Trigonal PbSrSc4O8 from first principles

PbSrSc4O8 was built from BaSrAl4O8 (P-31m) by replacing Al by Sc, then replacing Ba by Pb.

Method
The geometry is from HSE06 (VASP, 520 eV cutoff) under symmetry constraints. Values from r2SCAN (VASP), the machine-learned potential MACE-MPA-0 and LAK (VASP) follow a separate relaxation.

Computing times, on virtual CPUs of a shared Intel Xeon server
Method | k-points | One run
HSE06 (VASP) | 3×3×2 | 12 min on 16 CPUs
r2SCAN (VASP) | 5×5×3 | 4.3 min on 2 CPUs
LAK (VASP) | 5×5×3 | 3.5 min on 4 CPUs
SCAN+rVV10 (VASP) | 5×5×3 | 3.3 min on 4 CPUs
DSH (VASP) | 3×3×2 | 7.3 min on 16 CPUs
HSE06+BSE (VASP) | 5×5×3 | 13 min on 16 CPUs
MACE-MPA-0 | n/a | under 1 s on 1 CPU
One run is the wall time to compute the 14-atom cell from scratch, at fixed geometry with those k-points, plus any analysis of its bands, orbitals and charges, which differs between methods. One run of DSH (VASP) leaves out the run for its permittivity. Semilocal runs correct the energies, forces and stresses of HSE06 (VASP) for a coarse k-mesh, and a single run's time leaves them out. The time of a method with +BSE in its name includes its semilocal bands and screening, but not the run whose gap it borrows.

A machine-learned potential finds that this structure, once disturbed, distorts and gains at least 51 meV per atom. Spin-orbit coupling is left out of the properties listed below, though the crystal holds Pb. The HSE06 k-mesh is coarse, which can put its gap about 0.05 eV off.

Structure
data_PbSrSc4O8
_symmetry_space_group_name_H-M 'P-31m'
_symmetry_Int_Tables_number 162
_cell_length_a 5.759
_cell_length_b 5.759
_cell_length_c 8.078
_cell_angle_alpha 90
_cell_angle_beta 90
_cell_angle_gamma 120
loop_
_atom_site_label
_atom_site_fract_x
_atom_site_fract_y
_atom_site_fract_z
O1 0.3333 0.6667 0
O2 0 0.3291 0.2956
Sc1 0.3333 0.6667 0.2376
Sr1 0 0 0.5
Pb1 0 0 0

Sr has 6 O at 2.51 Å; Sc has 4 O at 1.92 to 1.99 Å.

Properties
Band gap (eV): HSE06 gives 4.43, r2SCAN gives 3.55, LAK gives 3.46
Formation energy (eV/atom): HSE06 gives −2.997, r2SCAN gives −3.112, MACE-MPA-0 gives −3.027, LAK gives −3.162
Volume per atom (Å³): HSE06 gives 16.57, r2SCAN gives 16.57, MACE-MPA-0 gives 17.04, LAK gives 16.99
Harmonic-mean electron mass (m_e): r2SCAN gives 1.717
Highest TO phonon at Γ (cm⁻¹): MACE-MPA-0 gives 781

In HSE06 the gap is indirect. Excitons were added by the Bethe-Salpeter equation (HSE06+BSE, in VASP), on PBEsol bands moved rigidly to the gap of HSE06. In tests, such excitons' binding energies lay up to 35% above those of published calculations. The ions are held still. In a polar crystal their screening weakens the real binding, at times severalfold if it is well under 1 eV. The equation's k-mesh and limited bands can put its refractive index 5% off, or 10% near the absorption edge. HSE06's gap is often 1 to 3 eV too narrow in a wide-gap crystal, and about 1 eV in a thin film, which puts the excitons too low by as much, and an index up to 15% too high. In HSE06+BSE, the lowest direct exciton's binding energy is 0.73 eV, the lowest bright exciton's energy is 3.74 eV and the mean refractive index at 589 nm is 2.20. The binding energy counts from the smallest direct gap, and that exciton is bright.

Stability
At 0 K, PBEsol in the program VASP finds it unstable, with imaginary vibration at the zone centre (down to 110i cm⁻¹).